Relaxed structures: Y3O4Br

The amount of I in Y3O4Br was varied, by putting it in place of one Br atom in cells of 48 and 32 atoms. In each cell the atoms and the lattice relaxed.

Y3O4Br (Cmcm), relaxed in r2SCAN+D3(BJ)-ATM:
{"group": "Cmcm", "cell": {"a": 4.052, "b": 11.697, "c": 11.589}, "sites": [["Br", "4a", 0, 0, 0], ["O", "4c", 0, 0.1913, 0.25], ["O", "4c", 0, 0.4336, 0.25], ["O", "8f", 0, 0.2699, 0.5895], ["Y", "4c", 0, 0.3817, 0.75], ["Y", "8f", 0, 0.3145, 0.1028]]}

Y3O4Br (Cmcm), relaxed in CAM-B3LYP:
{"group": "Cmcm", "cell": {"a": 4.079, "b": 11.735, "c": 11.634}, "sites": [["Br", "4a", 0, 0, 0], ["O", "4c", 0, 0.1906, 0.25], ["O", "4c", 0, 0.4333, 0.25], ["O", "8f", 0, 0.2699, 0.5894], ["Y", "4c", 0, 0.3818, 0.75], ["Y", "8f", 0, 0.3136, 0.1031]]}

I substituting for Br in Y3O4Br (Cmcm), 16.7% I, relaxed in HSE06:
{"group": "C2/m", "cell": {"a": 11.724, "b": 12.215, "c": 11.597, "beta": 90.48}, "sites": [["Br", "2c", 0, 0, 0.5], ["Br", "4g", 0, 0.334, 0], ["Br", "4h", 0, 0.3336, 0.5], ["I", "2a", 0, 0, 0], ["O", "4i", 0.0679, 0.5, 0.7492], ["O", "4i", 0.1898, 0, 0.2501], ["O", "4i", 0.2274, 0.5, 0.0904], ["O", "4i", 0.2296, 0.5, 0.4104], ["O", "8j", 0.0685, 0.1674, 0.7489], ["O", "8j", 0.1885, 0.3329, 0.2507], ["O", "8j", 0.2293, 0.1665, 0.4103], ["O", "8j", 0.2296, 0.1665, 0.0898], ["Y", "4i", 0.1165, 0.5, 0.2501], ["Y", "4i", 0.1869, 0.5, 0.603], ["Y", "4i", 0.1872, 0.5, 0.8964], ["Y", "8j", 0.1164, 0.1663, 0.2498], ["Y", "8j", 0.1873, 0.1668, 0.6026], ["Y", "8j", 0.1899, 0.1676, 0.8951]]}

I substituting for Br in Y3O4Br (Cmcm), 16.7% I, relaxed in PBEsol:
{"group": "C2/m", "cell": {"a": 11.666, "b": 12.13, "c": 11.544, "beta": 90.53}, "sites": [["Br", "2c", 0, 0, 0.5], ["Br", "4g", 0, 0.3338, 0], ["Br", "4h", 0, 0.3336, 0.5], ["I", "2a", 0, 0, 0], ["O", "4i", 0.067, 0.5, 0.7491], ["O", "4i", 0.1913, 0, 0.25], ["O", "4i", 0.2277, 0.5, 0.0904], ["O", "4i", 0.23, 0.5, 0.4105], ["O", "8j", 0.0676, 0.1672, 0.7488], ["O", "8j", 0.1898, 0.3329, 0.2508], ["O", "8j", 0.2297, 0.1665, 0.4103], ["O", "8j", 0.2298, 0.1664, 0.0897], ["Y", "4i", 0.1174, 0.5, 0.2501], ["Y", "4i", 0.1855, 0.5, 0.6025], ["Y", "4i", 0.1859, 0.5, 0.8967], ["Y", "8j", 0.1173, 0.1662, 0.2496], ["Y", "8j", 0.1859, 0.1668, 0.6022], ["Y", "8j", 0.1887, 0.1676, 0.8954]]}

I substituting for Br in Y3O4Br (Cmcm), 16.7% I, relaxed in r2SCAN:
{"group": "C2/m", "cell": {"a": 11.754, "b": 12.224, "c": 11.619, "beta": 90.51}, "sites": [["Br", "2c", 0, 0, 0.5], ["Br", "4g", 0, 0.3341, 0], ["Br", "4h", 0, 0.3336, 0.5], ["I", "2a", 0, 0, 0], ["O", "4i", 0.0676, 0.5, 0.7492], ["O", "4i", 0.1904, 0, 0.2501], ["O", "4i", 0.2275, 0.5, 0.0905], ["O", "4i", 0.2299, 0.5, 0.4104], ["O", "8j", 0.0682, 0.1675, 0.7488], ["O", "8j", 0.1889, 0.3329, 0.2508], ["O", "8j", 0.2295, 0.1665, 0.4103], ["O", "8j", 0.2298, 0.1665, 0.0898], ["Y", "4i", 0.1168, 0.5, 0.2501], ["Y", "4i", 0.1863, 0.5, 0.6027], ["Y", "4i", 0.1865, 0.5, 0.8966], ["Y", "8j", 0.1167, 0.1663, 0.2497], ["Y", "8j", 0.1866, 0.1668, 0.6024], ["Y", "8j", 0.1894, 0.1677, 0.8952]]}

I substituting for Br in Y3O4Br (Cmcm), 16.7% I, relaxed in r2SCAN+D3(BJ)-ATM:
{"group": "C2/m", "cell": {"a": 11.728, "b": 12.189, "c": 11.594, "beta": 90.52}, "sites": [["Br", "2c", 0, 0, 0.5], ["Br", "4g", 0, 0.3341, 0], ["Br", "4h", 0, 0.3336, 0.5], ["I", "2a", 0, 0, 0], ["O", "4i", 0.0673, 0.5, 0.7491], ["O", "4i", 0.1907, 0, 0.2501], ["O", "4i", 0.2276, 0.5, 0.0904], ["O", "4i", 0.23, 0.5, 0.4105], ["O", "8j", 0.068, 0.1675, 0.7488], ["O", "8j", 0.1891, 0.3329, 0.2508], ["O", "8j", 0.2296, 0.1665, 0.4103], ["O", "8j", 0.2299, 0.1664, 0.0897], ["Y", "4i", 0.1169, 0.5, 0.2501], ["Y", "4i", 0.1859, 0.5, 0.6026], ["Y", "4i", 0.1861, 0.5, 0.8967], ["Y", "8j", 0.1168, 0.1663, 0.2497], ["Y", "8j", 0.1862, 0.1668, 0.6022], ["Y", "8j", 0.189, 0.1677, 0.8953]]}

I substituting for Br in Y3O4Br (Cmcm), 16.7% I, relaxed in CAM-B3LYP:
{"group": "C2/m", "cell": {"a": 11.766, "b": 12.268, "c": 11.639, "beta": 90.46}, "sites": [["Br", "2c", 0, 0, 0.5], ["Br", "4g", 0, 0.3344, 0], ["Br", "4h", 0, 0.3336, 0.5], ["I", "2a", 0, 0, 0], ["O", "4i", 0.0676, 0.5, 0.7492], ["O", "4i", 0.19, 0, 0.2501], ["O", "4i", 0.2276, 0.5, 0.0903], ["O", "4i", 0.23, 0.5, 0.4106], ["O", "8j", 0.0682, 0.1674, 0.7489], ["O", "8j", 0.1886, 0.3329, 0.2508], ["O", "8j", 0.2296, 0.1666, 0.4105], ["O", "8j", 0.23, 0.1665, 0.0896], ["Y", "4i", 0.1169, 0.5, 0.2501], ["Y", "4i", 0.1867, 0.5, 0.6028], ["Y", "4i", 0.1868, 0.5, 0.8965], ["Y", "8j", 0.1169, 0.1663, 0.2499], ["Y", "8j", 0.187, 0.1668, 0.6025], ["Y", "8j", 0.1897, 0.1676, 0.8952]]}

I substituting for Br in Y3O4Br (Cmcm), 25% I, relaxed in HSE06:
{"group": "P-1", "cell": {"a": 6.213, "b": 8.153, "c": 12.295, "alpha": 70.64, "beta": 83.14, "gamma": 70.86}, "sites": [["Br", "1c", 0, 0.5, 0], ["Br", "2i", 0.0001, 0.2492, 0.5009], ["I", "1a", 0, 0, 0], ["O", "2i", 0.1374, 0.5878, 0.2517], ["O", "2i", 0.1382, 0.0918, 0.2512], ["O", "2i", 0.3764, 0.0309, 0.7493], ["O", "2i", 0.3766, 0.5316, 0.7491], ["O", "2i", 0.4568, 0.6802, 0.91], ["O", "2i", 0.4571, 0.1816, 0.9096], ["O", "2i", 0.4583, 0.8406, 0.5895], ["O", "2i", 0.4587, 0.3405, 0.5898], ["Y", "2i", 0.2311, 0.8169, 0.7499], ["Y", "2i", 0.2324, 0.317, 0.7505], ["Y", "2i", 0.3746, 0.4573, 0.3976], ["Y", "2i", 0.3751, 0.9578, 0.3973], ["Y", "2i", 0.3797, 0.6006, 0.1054], ["Y", "2i", 0.3807, 0.1042, 0.1048]]}

I substituting for Br in Y3O4Br (Cmcm), 25% I, relaxed in PBEsol:
{"group": "P-1", "cell": {"a": 6.18, "b": 8.097, "c": 12.235, "alpha": 70.68, "beta": 83.09, "gamma": 70.89}, "sites": [["Br", "1c", 0, 0.5, 0], ["Br", "2i", 0.0002, 0.2492, 0.5007], ["I", "1a", 0, 0, 0], ["O", "2i", 0.1356, 0.5888, 0.2518], ["O", "2i", 0.1364, 0.0918, 0.2513], ["O", "2i", 0.3791, 0.0303, 0.7493], ["O", "2i", 0.3792, 0.5309, 0.7491], ["O", "2i", 0.457, 0.6801, 0.91], ["O", "2i", 0.4576, 0.1814, 0.9097], ["O", "2i", 0.4591, 0.8404, 0.5896], ["O", "2i", 0.4594, 0.3403, 0.5898], ["Y", "2i", 0.2329, 0.8164, 0.7501], ["Y", "2i", 0.2341, 0.3164, 0.7506], ["Y", "2i", 0.372, 0.4578, 0.3981], ["Y", "2i", 0.3723, 0.9582, 0.3978], ["Y", "2i", 0.3773, 0.6014, 0.1051], ["Y", "2i", 0.3783, 0.1049, 0.1045]]}

I substituting for Br in Y3O4Br (Cmcm), 25% I, relaxed in r2SCAN:
{"group": "P-1", "cell": {"a": 6.228, "b": 8.16, "c": 12.316, "alpha": 70.65, "beta": 83.12, "gamma": 70.89}, "sites": [["Br", "1c", 0, 0.5, 0], ["Br", "2i", 0.0002, 0.2491, 0.501], ["I", "1a", 0, 0, 0], ["O", "2i", 0.1368, 0.5879, 0.2518], ["O", "2i", 0.1376, 0.092, 0.2513], ["O", "2i", 0.3774, 0.0307, 0.7492], ["O", "2i", 0.3775, 0.5314, 0.7491], ["O", "2i", 0.4571, 0.6801, 0.91], ["O", "2i", 0.4573, 0.1815, 0.9096], ["O", "2i", 0.4588, 0.8404, 0.5895], ["O", "2i", 0.4592, 0.3404, 0.5898], ["Y", "2i", 0.2317, 0.8167, 0.7499], ["Y", "2i", 0.2329, 0.3169, 0.7505], ["Y", "2i", 0.3733, 0.4575, 0.3979], ["Y", "2i", 0.3737, 0.958, 0.3976], ["Y", "2i", 0.3786, 0.6008, 0.1053], ["Y", "2i", 0.3796, 0.1046, 0.1047]]}

I substituting for Br in Y3O4Br (Cmcm), 25% I, relaxed in r2SCAN+D3(BJ)-ATM:
{"group": "P-1", "cell": {"a": 6.214, "b": 8.137, "c": 12.288, "alpha": 70.67, "beta": 83.11, "gamma": 70.9}, "sites": [["Br", "1c", 0, 0.5, 0], ["Br", "2i", 0.0002, 0.2491, 0.501], ["I", "1a", 0, 0, 0], ["O", "2i", 0.1363, 0.5879, 0.2519], ["O", "2i", 0.1371, 0.0922, 0.2513], ["O", "2i", 0.3778, 0.0306, 0.7492], ["O", "2i", 0.3779, 0.5313, 0.7491], ["O", "2i", 0.4572, 0.6801, 0.91], ["O", "2i", 0.4575, 0.1815, 0.9097], ["O", "2i", 0.459, 0.8404, 0.5895], ["O", "2i", 0.4594, 0.3403, 0.5898], ["Y", "2i", 0.2318, 0.8167, 0.75], ["Y", "2i", 0.2331, 0.3168, 0.7505], ["Y", "2i", 0.3725, 0.4576, 0.3981], ["Y", "2i", 0.3729, 0.9581, 0.3977], ["Y", "2i", 0.3779, 0.601, 0.1052], ["Y", "2i", 0.379, 0.1049, 0.1046]]}

I substituting for Br in Y3O4Br (Cmcm), 25% I, relaxed in CAM-B3LYP:
{"group": "P-1", "cell": {"a": 6.237, "b": 8.188, "c": 12.339, "alpha": 70.62, "beta": 83.16, "gamma": 70.85}, "sites": [["Br", "1c", 0, 0.5, 0], ["Br", "2i", 0.0001, 0.2492, 0.5009], ["I", "1a", 0, 0, 0], ["O", "2i", 0.1368, 0.5879, 0.2517], ["O", "2i", 0.1375, 0.092, 0.2512], ["O", "2i", 0.3768, 0.0308, 0.7493], ["O", "2i", 0.377, 0.5315, 0.7491], ["O", "2i", 0.4576, 0.1813, 0.9098], ["O", "2i", 0.4577, 0.6799, 0.9101], ["O", "2i", 0.4591, 0.8405, 0.5893], ["O", "2i", 0.4595, 0.3404, 0.5896], ["Y", "2i", 0.2321, 0.8167, 0.7497], ["Y", "2i", 0.2333, 0.3169, 0.7504], ["Y", "2i", 0.3741, 0.4574, 0.3978], ["Y", "2i", 0.3746, 0.9578, 0.3974], ["Y", "2i", 0.3792, 0.6007, 0.1053], ["Y", "2i", 0.38, 0.1045, 0.1047]]}
